Relaxed structures: MnFe3PdNi5

In MnFe3PdNi5, every Ni atom was replaced by Co or Pt. Each began in the structure of MnFe3PdNi5, and the atoms and the lattice relaxed within its symmetry.

MnFe3PdNi5 (Pmm2), spin-polarized, relaxed in BEEF-vdW (VASP):
{"group": "Pmm2", "cell": {"a": 2.635, "b": 3.501, "c": 13.168}, "sites": [["Fe", "1a", 0, 0, 0.2985], ["Fe", "1a", 0, 0, 0.7072], ["Fe", "1a", 0, 0, 0.8971], ["Mn", "1a", 0, 0, 0.0958], ["Ni", "1d", 0.5, 0.5, 0.198], ["Ni", "1d", 0.5, 0.5, 0.389], ["Ni", "1d", 0.5, 0.5, 0.6136], ["Ni", "1d", 0.5, 0.5, 0.8035], ["Ni", "1d", 0.5, 0.5, 0.9959], ["Pd", "1a", 0, 0, 0.5014]]}

MnFe3PdPt5 (Pmm2), spin-polarized, not the ground state, relaxed in BEEF-vdW (VASP):
{"group": "Pmm2", "cell": {"a": 2.797, "b": 3.755, "c": 14.104}, "sites": [["Fe", "1a", 0, 0, 0.303], ["Fe", "1a", 0, 0, 0.7037], ["Fe", "1a", 0, 0, 0.8949], ["Mn", "1a", 0, 0, 0.0968], ["Pd", "1a", 0, 0, 0.5012], ["Pt", "1d", 0.5, 0.5, 0.1986], ["Pt", "1d", 0.5, 0.5, 0.3932], ["Pt", "1d", 0.5, 0.5, 0.6093], ["Pt", "1d", 0.5, 0.5, 0.8025], ["Pt", "1d", 0.5, 0.5, 0.9968]]}

MnFe3PdPt5 (Pmm2), spin-polarized, not the ground state, relaxed in r2SCAN (our DFT code):
{"group": "Pmm2", "cell": {"a": 2.785, "b": 3.666, "c": 14.148}, "sites": [["Fe", "1a", 0, 0, 0.304], ["Fe", "1a", 0, 0, 0.6977], ["Fe", "1a", 0, 0, 0.8977], ["Mn", "1a", 0, 0, 0.0994], ["Pd", "1a", 0, 0, 0.5009], ["Pt", "1d", 0.5, 0.5, 0.1999], ["Pt", "1d", 0.5, 0.5, 0.3934], ["Pt", "1d", 0.5, 0.5, 0.6084], ["Pt", "1d", 0.5, 0.5, 0.8018], ["Pt", "1d", 0.5, 0.5, 0.9968]]}

MnFe3PdPt5 (Pmm2), held on the lattice of MnFe3PdNi5, spin-polarized, relaxed in PBEsol (our DFT code) (doubtful):
{"group": "Pmm2", "cell": {"a": 2.529, "b": 3.492, "c": 12.745}, "sites": [["Fe", "1a", 0, 0, 0.2947], ["Fe", "1a", 0, 0, 0.7057], ["Fe", "1a", 0, 0, 0.9011], ["Mn", "1a", 0, 0, 0.0984], ["Pd", "1a", 0, 0, 0.5001], ["Pt", "1d", 0.5, 0.5, 0.1966], ["Pt", "1d", 0.5, 0.5, 0.393], ["Pt", "1d", 0.5, 0.5, 0.6076], ["Pt", "1d", 0.5, 0.5, 0.8036], ["Pt", "1d", 0.5, 0.5, 0.9992]]}

MnFe3PdPt5 (Pmm2), held on the lattice of MnFe3PdNi5, spin-polarized, relaxed in BEEF-vdW (VASP) (doubtful):
{"group": "Pmm2", "cell": {"a": 2.635, "b": 3.501, "c": 13.167}, "sites": [["Fe", "1a", 0, 0, 0.2965], ["Fe", "1a", 0, 0, 0.7045], ["Fe", "1a", 0, 0, 0.9013], ["Mn", "1a", 0, 0, 0.0976], ["Pd", "1a", 0, 0, 0.5001], ["Pt", "1d", 0.5, 0.5, 0.1961], ["Pt", "1d", 0.5, 0.5, 0.3921], ["Pt", "1d", 0.5, 0.5, 0.6079], ["Pt", "1d", 0.5, 0.5, 0.8041], ["Pt", "1d", 0.5, 0.5, 0.9998]]}

MnFe3PdPt5 (Pmm2), held on the lattice of MnFe3PdNi5, spin-polarized, relaxed in r2SCAN (our DFT code) (doubtful):
{"group": "Pmm2", "cell": {"a": 2.643, "b": 3.363, "c": 13.322}, "sites": [["Fe", "1a", 0, 0, 0.3001], ["Fe", "1a", 0, 0, 0.7044], ["Fe", "1a", 0, 0, 0.8975], ["Mn", "1a", 0, 0, 0.0968], ["Pd", "1a", 0, 0, 0.501], ["Pt", "1d", 0.5, 0.5, 0.198], ["Pt", "1d", 0.5, 0.5, 0.3933], ["Pt", "1d", 0.5, 0.5, 0.6087], ["Pt", "1d", 0.5, 0.5, 0.8027], ["Pt", "1d", 0.5, 0.5, 0.9975]]}
